Relaxed structures: Ti2NiP

Films of Ti2NiP were cut with (001) or (100) faces. Each has the bulk's composition, and bare surfaces. Indices refer to the conventional cell of the ordered crystal (P21/m). The in-plane lattice was held at the bulk's, and all atoms relaxed.

Ti2NiP (P21/m), relaxed in PBEsol (VASP):
{"group": "P2_1/m", "cell": {"a": 4.862, "b": 3.461, "c": 6.889, "beta": 110.36}, "sites": [["Ni", "2e", 0.3593, 0.25, 0.7025], ["P", "2e", 0.1379, 0.75, 0.7916], ["Ti", "2e", 0.2206, 0.75, 0.4251], ["Ti", "2e", 0.2815, 0.25, 0.0736]]}

Ti2NiP (P21/m), relaxed in N12 (VASP):
{"group": "P2_1/m", "cell": {"a": 4.848, "b": 3.456, "c": 6.814, "beta": 110.76}, "sites": [["Ni", "2e", 0.3425, 0.25, 0.7031], ["P", "2e", 0.3483, 0.25, 0.2082], ["Ti", "2e", 0.2041, 0.75, 0.9279], ["Ti", "2e", 0.2066, 0.75, 0.4231]]}

The (001) surface of Ti2NiP (P21/m), 12.9 Å film, relaxed in r2SCAN (VASP):
16
Lattice="4.8929 0 0 0 3.4621 0 0 0 24.9616" pbc="T T F"
Ti 1.239 0.866 6.803
P 3.784 0.866 7.216
Ni 2.51 2.597 7.736
Ti 0.051 2.597 8.784
Ti 2.433 0.866 9.621
Ni 0.058 0.866 10.623
P 3.633 2.597 11.09
Ti 1.289 2.597 11.986
Ti 3.669 0.866 12.976
P 1.325 0.866 13.872
Ni 0.007 2.597 14.339
Ti 2.524 2.597 15.341
Ti 0.014 0.866 16.177
Ni 2.448 0.866 17.226
P 1.174 2.597 17.746
Ti 3.719 2.597 18.159

The (001) surface of Ti2NiP (P21/m), 12.9 Å film, relaxed in PBEsol (VASP):
16
Lattice="4.8621 0 0 0 3.4613 0 0 0 24.9616" pbc="T T F"
Ti 1.253 0.865 6.894
P 3.783 0.865 7.305
Ni 2.512 2.596 7.814
Ti 0.076 2.596 8.835
Ti 2.437 0.865 9.678
Ni 0.073 0.865 10.644
P 3.624 2.596 11.112
Ti 1.292 2.596 11.996
Ti 3.635 0.865 12.966
P 1.303 0.865 13.85
Ni 4.854 2.596 14.318
Ti 2.49 2.596 15.283
Ti 4.85 0.865 16.126
Ni 2.414 0.865 17.148
P 1.143 2.596 17.657
Ti 3.673 2.596 18.068

The (001) surface of Ti2NiP (P21/m), 12.9 Å film, relaxed in N12 (VASP):
16
Lattice="4.8473 0 0 0 3.4553 0 0 0 24.9616" pbc="T T F"
Ti 1.23 0.864 6.934
P 3.774 0.864 7.405
Ni 2.493 2.591 7.845
Ti 0.071 2.591 8.869
Ti 2.469 0.864 9.734
Ni 0.099 0.864 10.667
P 3.634 2.591 11.133
Ti 1.315 2.591 12.016
Ti 3.596 0.864 12.946
P 1.277 0.864 13.828
Ni 4.812 2.591 14.295
Ti 2.443 2.591 15.227
Ti 4.841 0.864 16.092
Ni 2.418 0.864 17.116
P 1.137 2.591 17.557
Ti 3.681 2.591 18.028

The (100) surface of Ti2NiP (P21/m), 9.1 Å film, relaxed in r2SCAN (VASP):
16
Lattice="3.4621 0 0 0 6.9719 0 0 0 20.8321" pbc="T T F"
Ni 2.597 1.057 6.532
Ti 2.597 5.13 6.944
Ti 0.866 2.693 7.222
P 0.866 6.869 7.34
P 2.597 3.545 8.838
Ti 2.597 0.842 9.06
Ti 0.866 5.288 9.357
Ni 0.866 2.526 9.792
Ni 2.597 6.275 11.04
Ti 2.597 3.512 11.475
Ti 0.866 0.987 11.772
P 0.866 5.256 11.994
P 2.597 1.932 13.492
Ti 2.597 6.108 13.61
Ti 0.866 3.671 13.888
Ni 0.866 0.772 14.3

The (100) surface of Ti2NiP (P21/m), 9.1 Å film, relaxed in PBEsol (VASP):
16
Lattice="3.4613 0 0 0 6.8884 0 0 0 20.8321" pbc="T T F"
Ni 2.596 1.056 6.542
Ti 2.596 5.093 6.976
Ti 0.865 2.684 7.252
P 0.865 6.815 7.382
P 2.596 3.511 8.847
Ti 2.596 0.843 9.07
Ti 0.865 5.237 9.36
Ni 0.865 2.509 9.81
Ni 2.596 6.186 11.022
Ti 2.596 3.458 11.472
Ti 0.865 0.964 11.762
P 0.865 5.184 11.985
P 2.596 1.88 13.451
Ti 2.596 6.012 13.581
Ti 0.865 3.603 13.856
Ni 0.865 0.751 14.29

The (100) surface of Ti2NiP (P21/m), 9.1 Å film, relaxed in N12 (VASP):
16
Lattice="3.4553 0 0 0 6.8218 0 0 0 20.8321" pbc="T T F"
Ni 2.591 1.023 6.499
Ti 2.591 5.054 7.006
Ti 0.864 2.655 7.281
P 0.864 6.755 7.397
P 2.591 3.467 8.852
Ti 2.591 0.831 9.042
Ti 0.864 5.176 9.352
Ni 0.864 2.497 9.838
Ni 2.591 6.115 10.994
Ti 2.591 3.435 11.48
Ti 0.864 0.958 11.79
P 0.864 5.145 11.98
P 2.591 1.856 13.435
Ti 2.591 5.957 13.551
Ti 0.864 3.557 13.826
Ni 0.864 0.766 14.333
